Relaxed structures: Ba2V2Se2OF2

In Ba2V2Se2OF2, every V atom was replaced by Nb or Ta. Each began in the structure of Ba2V2Se2OF2, and the atoms and the lattice relaxed within its symmetry.

Ba2V2Se2OF2 (I4/mmm), spin-polarized, not the ground state, relaxed in PBEsol (our DFT code) (doubtful: it relaxed to a cell whose proportions differ from the given one's by over 8%):
{"group": "I4/mmm", "cell": {"a": 4.045, "c": 19.531}, "sites": [["Ba", "4e", 0, 0, 0.1673], ["F", "4d", 0, 0.5, 0.25], ["O", "2a", 0, 0, 0], ["Se", "4e", 0, 0, 0.4153], ["V", "4c", 0, 0.5, 0]]}

Ba2V2Se2OF2 (I4/mmm), spin-polarized, not the ground state, relaxed in GAM (VASP):
{"group": "I4/mmm", "cell": {"a": 4.311, "c": 19.672}, "sites": [["Ba", "4e", 0, 0, 0.1698], ["F", "4d", 0, 0.5, 0.25], ["O", "2a", 0, 0, 0], ["Se", "4e", 0, 0, 0.4108], ["V", "4c", 0, 0.5, 0]]}

Ba2V2Se2OF2 (I4/mmm), spin-polarized, not the ground state, relaxed in LDA (VASP) (doubtful):
{"group": "I4/mmm", "cell": {"a": 3.988, "c": 19.255}, "sites": [["Ba", "4e", 0, 0, 0.1668], ["F", "4d", 0, 0.5, 0.25], ["O", "2a", 0, 0, 0], ["Se", "4e", 0, 0, 0.4163], ["V", "4c", 0, 0.5, 0]]}

Ba2V2Se2OF2 (I4/mmm), spin-polarized, not the ground state, relaxed in HSE06 (our DFT code):
{"group": "I4/mmm", "cell": {"a": 4.283, "c": 19.101}, "sites": [["Ba", "4e", 0, 0, 0.1692], ["F", "4d", 0, 0.5, 0.25], ["O", "2a", 0, 0, 0], ["Se", "4e", 0, 0, 0.4096], ["V", "4c", 0, 0.5, 0]]}

Ba2Nb2Se2OF2 (I4/mmm), unstable to distortion according to a learned potential, relaxed in PBEsol (our DFT code):
{"group": "I4/mmm", "cell": {"a": 4.237, "c": 18.983}, "sites": [["Ba", "4e", 0, 0, 0.1693], ["F", "4d", 0, 0.5, 0.25], ["Nb", "4c", 0, 0.5, 0], ["O", "2a", 0, 0, 0], ["Se", "4e", 0, 0, 0.4112]]}

Ba2Nb2Se2OF2 (I4/mmm), unstable to distortion according to a learned potential, relaxed in GAM (VASP):
{"group": "I4/mmm", "cell": {"a": 4.324, "c": 19.527}, "sites": [["Ba", "4e", 0, 0, 0.1694], ["F", "4d", 0, 0.5, 0.25], ["Nb", "4c", 0, 0.5, 0], ["O", "2a", 0, 0, 0], ["Se", "4e", 0, 0, 0.413]]}

Ba2Nb2Se2OF2 (I4/mmm), unstable to distortion according to a learned potential, relaxed in HSE06 (our DFT code):
{"group": "I4/mmm", "cell": {"a": 4.26, "c": 19.313}, "sites": [["Ba", "4e", 0, 0, 0.1693], ["F", "4d", 0, 0.5, 0.25], ["Nb", "4c", 0, 0.5, 0], ["O", "2a", 0, 0, 0], ["Se", "4e", 0, 0, 0.4131]]}

Ba2Ta2Se2OF2 (I4/mmm), unstable to distortion according to a learned potential, relaxed in PBEsol (our DFT code):
{"group": "I4/mmm", "cell": {"a": 4.24, "c": 18.936}, "sites": [["Ba", "4e", 0, 0, 0.1691], ["F", "4d", 0, 0.5, 0.25], ["O", "2a", 0, 0, 0], ["Se", "4e", 0, 0, 0.413], ["Ta", "4c", 0, 0.5, 0]]}

Ba2Ta2Se2OF2 (I4/mmm), unstable to distortion according to a learned potential, relaxed in GAM (VASP):
{"group": "I4/mmm", "cell": {"a": 4.317, "c": 19.458}, "sites": [["Ba", "4e", 0, 0, 0.1689], ["F", "4d", 0, 0.5, 0.25], ["O", "2a", 0, 0, 0], ["Se", "4e", 0, 0, 0.4154], ["Ta", "4c", 0, 0.5, 0]]}

Ba2Ta2Se2OF2 (I4/mmm), unstable to distortion according to a learned potential, relaxed in LDA (VASP):
{"group": "I4/mmm", "cell": {"a": 4.211, "c": 18.645}, "sites": [["Ba", "4e", 0, 0, 0.1695], ["F", "4d", 0, 0.5, 0.25], ["O", "2a", 0, 0, 0], ["Se", "4e", 0, 0, 0.4115], ["Ta", "4c", 0, 0.5, 0]]}

Ba2Ta2Se2OF2 (I4/mmm), unstable to distortion according to a learned potential, relaxed in HSE06 (our DFT code):
{"group": "I4/mmm", "cell": {"a": 4.262, "c": 19.261}, "sites": [["Ba", "4e", 0, 0, 0.169], ["F", "4d", 0, 0.5, 0.25], ["O", "2a", 0, 0, 0], ["Se", "4e", 0, 0, 0.4146], ["Ta", "4c", 0, 0.5, 0]]}

Ba2Ta2Se2OF2 (I4/mmm), held on the lattice of Ba2V2Se2OF2, relaxed in r2SCAN (our DFT code):
{"group": "I4/mmm", "cell": {"a": 4.286, "c": 19.0}, "sites": [["Ba", "4e", 0, 0, 0.1695], ["F", "4d", 0, 0.5, 0.25], ["O", "2a", 0, 0, 0], ["Se", "4e", 0, 0, 0.4131], ["Ta", "4c", 0, 0.5, 0]]}

Ba2Ta2Se2OF2 (I4/mmm), held on the lattice of Ba2V2Se2OF2, relaxed in PBEsol (our DFT code) (doubtful: it relaxed to a cell whose proportions differ from the given one's by over 8%):
{"group": "I4/mmm", "cell": {"a": 4.045, "c": 19.531}, "sites": [["Ba", "4e", 0, 0, 0.1681], ["F", "4d", 0, 0.5, 0.25], ["O", "2a", 0, 0, 0], ["Se", "4e", 0, 0, 0.4117], ["Ta", "4c", 0, 0.5, 0]]}

Ba2Ta2Se2OF2 (I4/mmm), held on the lattice of Ba2V2Se2OF2, relaxed in GAM (VASP):
{"group": "I4/mmm", "cell": {"a": 4.312, "c": 19.663}, "sites": [["Ba", "4e", 0, 0, 0.1689], ["F", "4d", 0, 0.5, 0.25], ["O", "2a", 0, 0, 0], ["Se", "4e", 0, 0, 0.416], ["Ta", "4c", 0, 0.5, 0]]}

Ba2Ta2Se2OF2 (I4/mmm), held on the lattice of Ba2V2Se2OF2, relaxed in HSE06 (our DFT code):
{"group": "I4/mmm", "cell": {"a": 4.283, "c": 19.1}, "sites": [["Ba", "4e", 0, 0, 0.1692], ["F", "4d", 0, 0.5, 0.25], ["O", "2a", 0, 0, 0], ["Se", "4e", 0, 0, 0.4143], ["Ta", "4c", 0, 0.5, 0]]}
